Bi2Sc2AlN5 (R3m)

Bi2Sc2AlN5 was derived from Y2Sc2AlN5 (R3m; itself made from ScN by substitution) by replacing Y by Bi.

Method
r2SCAN: meta-GGA DFT (our DFT code), gave the structure
HSE06: hybrid DFT (our DFT code), relaxed for itself
PET-OMat-S: machine-learned potential, relaxed for itself
BEEF-vdW: plane-wave DFT (VASP), relaxed for itself

Computing times, on virtual CPUs of a shared AMD EPYC server
Method | k-points | One run
r2SCAN (our DFT code) | 10×10×10 | 2.5 min on 1 CPU
BEEF-vdW (VASP) | 10×10×10 | not given
r2SCAN+rVV10 (VASP) | 10×10×10 | not given
HSE06 (our DFT code) | 10×10×10 | 82 s on 16 CPUs
PET-OMat-S | n/a | under 1 s on 1 CPU
One run is the wall time to compute the 10-atom cell from scratch, at fixed geometry with those k-points, plus any analysis of its bands, orbitals and charges, which differs between methods.

A machine-learned potential finds that this structure, once disturbed, distorts and gains at least 25 meV per atom. HSE06 tends to make a metal's bands too wide and its moments too large, so a GGA is often nearer to measurement. BEEF-vdW is a GGA with nonlocal correlation for dispersion forces, fitted with surface chemistry in mind. The density of states is a broadened average over interpolated bands, and can be 20% or more from the value at the Fermi level itself.

Structure
data_Bi2Sc2AlN5
_symmetry_space_group_name_H-M 'R3m'
_symmetry_Int_Tables_number 160
_cell_length_a 3.267
_cell_length_b 3.267
_cell_length_c 41.506
_cell_angle_alpha 90
_cell_angle_beta 90
_cell_angle_gamma 120
loop_
_atom_site_label
_atom_site_fract_x
_atom_site_fract_y
_atom_site_fract_z
N1 0 0 0.7103
N2 0 0 0.1039
N3 0 0 0.4986
N4 0 0 0.8835
N5 0 0 0.2978
Al1 0 0 0.1946
Sc1 0 0 0.4081
Sc2 0 0 0.8035
Bi1 0 0 0.0051
Bi2 0 0 0.5946

Stability
At 0 K, r2SCAN finds no imaginary vibration at the zone centre.

Properties
Property | r2SCAN | HSE06 | PET-OMat-S | BEEF-vdW
Formation energy (eV/atom) | −0.615 | −0.477 | −0.568 | −0.470
Volume per atom (Å³) | 12.79 | 12.65 | 12.98 | 13.15
Bulk modulus (GPa) | n/a | n/a | 147 | n/a
Density of states at E_F (states/eV per atom) | 0.14 | 0.11 | n/a | 0.16
Highest phonon at Γ (cm⁻¹) | 616 | n/a | 588 | n/a

It has no band gap in r2SCAN, and the states at the Fermi level are mainly N p and Bi p. It has none in HSE06 either.